Computed properties of GaY2H9 (P-3m1)

This crystal was built from GaAl2F9 (P3; itself made from AlF3 by substitution) by replacing F by H, then replacing Al by Y.

How was it computed?
The geometry is from PBE (Quantum ESPRESSO, 50 Ry cutoff) under symmetry constraints. Single-point runs followed with SCAN (VASP) and revPBE (VASP). Values from the machine-learned potential PET-OMat-S follow a separate relaxation.

Computing times, on virtual CPUs of a shared server
Method | k-points | One run
PBE (Quantum ESPRESSO) | 5×5×4 | 2.7 min on 1 CPU
revPBE (VASP) | 5×5×4 | not given
SCAN (VASP) | 5×5×4 | not given
PET-OMat-S | n/a | under 1 s on 1 CPU
One run is the wall time to compute the 12-atom cell from scratch, at fixed geometry with those k-points, plus any analysis of its bands, orbitals and charges, which differs between methods.

A machine-learned potential finds that this structure, once disturbed, distorts and gains at least 196 meV per atom.

Where are the atoms?
{"space_group": "P-3m1 (No. 164)", "abc_angstrom": [5.62, 5.62, 6.952], "angles": [90, 90, 120], "sites": [["H", "6i", 0.1462, 0.2923, 0.3544], ["H", "3e", 0, 0.5, 0], ["Y", "2d", 0.3333, 0.6667, 0.1934], ["Ga", "1b", 0, 0, 0.5]]}

Y has 6 H at 2.11 to 2.14 Å; Ga has 6 H at 1.75 Å.

What does the calculation predict?
Property | Method and value
Band gap (eV) | PBE gives 2.09, SCAN gives 2.47, revPBE gives 2.27
Formation energy (eV/atom) | PBE gives −0.048, PET-OMat-S gives −0.062
Volume per atom (Å³) | PBE gives 15.84, PET-OMat-S gives 15.76
Harmonic-mean electron mass (m_e) | PBE gives 0.860, revPBE gives 0.899
Harmonic-mean hole mass (m_e) | PBE gives 0.61, revPBE gives 0.62

In PBE the gap is indirect; the conduction edge is mainly Y d.

What is known of its stability?
At 0 K, PET-OMat-S finds it unstable, with imaginary vibration at the zone centre (down to 291i cm⁻¹).